Relaxed structures: Pd2AgSn

In Pd2AgSn, every Ag atom was replaced by Cu, In or Au. Each began in the structure of Pd2AgSn, and the atoms and the lattice relaxed within its symmetry.

Pd2AgSn (P4/mmm), relaxed in PBEsol (our DFT code):
{"group": "P4/mmm", "cell": {"a": 3.975, "c": 8.32}, "sites": [["Ag", "2e", 0, 0.5, 0.5], ["Pd", "2f", 0, 0.5, 0], ["Pd", "2h", 0.5, 0.5, 0.2507], ["Sn", "2g", 0, 0, 0.2301]]}

Pd2AgSn (P4/mmm), relaxed in WC (Quantum ESPRESSO):
{"group": "P4/mmm", "cell": {"a": 3.983, "c": 8.334}, "sites": [["Ag", "2e", 0, 0.5, 0.5], ["Pd", "2f", 0, 0.5, 0], ["Pd", "2h", 0.5, 0.5, 0.2511], ["Sn", "2g", 0, 0, 0.2303]]}

Pd2AgSn (P4/mmm), relaxed in r2SCAN+SOC (our DFT code):
{"group": "P4/mmm", "cell": {"a": 3.999, "c": 8.438}, "sites": [["Ag", "2e", 0, 0.5, 0.5], ["Pd", "2f", 0, 0.5, 0], ["Pd", "2h", 0.5, 0.5, 0.2511], ["Sn", "2g", 0, 0, 0.2277]]}

Pd2AgSn (P4/mmm), relaxed in SCAN+rVV10 (VASP):
{"group": "P4/mmm", "cell": {"a": 3.984, "c": 8.347}, "sites": [["Ag", "2e", 0, 0.5, 0.5], ["Pd", "2f", 0, 0.5, 0], ["Pd", "2h", 0.5, 0.5, 0.251], ["Sn", "2g", 0, 0, 0.2294]]}

Pd2AgSn (P4/mmm), relaxed in HSE06 (our DFT code):
{"group": "P4/mmm", "cell": {"a": 4.0, "c": 8.47}, "sites": [["Ag", "2e", 0, 0.5, 0.5], ["Pd", "2f", 0, 0.5, 0], ["Pd", "2h", 0.5, 0.5, 0.2519], ["Sn", "2g", 0, 0, 0.2247]]}

Pd2InSn (P4/mmm), unstable to distortion according to a learned potential, relaxed in r2SCAN (our DFT code):
{"group": "P4/mmm", "cell": {"a": 4.146, "c": 8.667}, "sites": [["In", "2e", 0, 0.5, 0.5], ["Pd", "2f", 0, 0.5, 0], ["Pd", "2h", 0.5, 0.5, 0.2465], ["Sn", "2g", 0, 0, 0.2064]]}

Pd2InSn (P4/mmm), unstable to distortion according to a learned potential, relaxed in PBEsol (our DFT code):
{"group": "P4/mmm", "cell": {"a": 4.098, "c": 8.696}, "sites": [["In", "2e", 0, 0.5, 0.5], ["Pd", "2f", 0, 0.5, 0], ["Pd", "2h", 0.5, 0.5, 0.2399], ["Sn", "2g", 0, 0, 0.2072]]}

Pd2InSn (P4/mmm), unstable to distortion according to a learned potential, relaxed in HSE06 (our DFT code):
{"group": "P4/mmm", "cell": {"a": 4.182, "c": 8.514}, "sites": [["In", "2e", 0, 0.5, 0.5], ["Pd", "2f", 0, 0.5, 0], ["Pd", "2h", 0.5, 0.5, 0.258], ["Sn", "2g", 0, 0, 0.2049]]}

Pd2AuSn (P4/mmm), relaxed in WC (Quantum ESPRESSO):
{"group": "P4/mmm", "cell": {"a": 4.012, "c": 8.271}, "sites": [["Au", "2e", 0, 0.5, 0.5], ["Pd", "2f", 0, 0.5, 0], ["Pd", "2h", 0.5, 0.5, 0.2505], ["Sn", "2g", 0, 0, 0.2292]]}

Pd2AuSn (P4/mmm), relaxed in r2SCAN+SOC (our DFT code):
{"group": "P4/mmm", "cell": {"a": 4.03, "c": 8.306}, "sites": [["Au", "2e", 0, 0.5, 0.5], ["Pd", "2f", 0, 0.5, 0], ["Pd", "2h", 0.5, 0.5, 0.2513], ["Sn", "2g", 0, 0, 0.2286]]}

Pd2AuSn (P4/mmm), relaxed in SCAN+rVV10 (VASP):
{"group": "P4/mmm", "cell": {"a": 4.012, "c": 8.208}, "sites": [["Au", "2e", 0, 0.5, 0.5], ["Pd", "2f", 0, 0.5, 0], ["Pd", "2h", 0.5, 0.5, 0.2521], ["Sn", "2g", 0, 0, 0.2303]]}

Pd2AuSn (P4/mmm), relaxed in HSE06 (our DFT code):
{"group": "P4/mmm", "cell": {"a": 4.028, "c": 8.328}, "sites": [["Au", "2e", 0, 0.5, 0.5], ["Pd", "2f", 0, 0.5, 0], ["Pd", "2h", 0.5, 0.5, 0.2516], ["Sn", "2g", 0, 0, 0.2264]]}

Pd2CuSn (P4/mmm), held on the lattice of Pd2AgSn, relaxed in r2SCAN (our DFT code):
{"group": "P4/mmm", "cell": {"a": 3.999, "c": 8.444}, "sites": [["Cu", "2e", 0, 0.5, 0.5], ["Pd", "2f", 0, 0.5, 0], ["Pd", "2h", 0.5, 0.5, 0.2792], ["Sn", "2g", 0, 0, 0.2396]]}

Pd2CuSn (P4/mmm), held on the lattice of Pd2AgSn, relaxed in PBEsol (our DFT code):
{"group": "P4/mmm", "cell": {"a": 3.975, "c": 8.32}, "sites": [["Cu", "2e", 0, 0.5, 0.5], ["Pd", "2f", 0, 0.5, 0], ["Pd", "2h", 0.5, 0.5, 0.275], ["Sn", "2g", 0, 0, 0.2412]]}

Pd2CuSn (P4/mmm), held on the lattice of Pd2AgSn, relaxed in HSE06 (our DFT code):
{"group": "P4/mmm", "cell": {"a": 4.0, "c": 8.471}, "sites": [["Cu", "2e", 0, 0.5, 0.5], ["Pd", "2f", 0, 0.5, 0], ["Pd", "2h", 0.5, 0.5, 0.2752], ["Sn", "2g", 0, 0, 0.235]]}
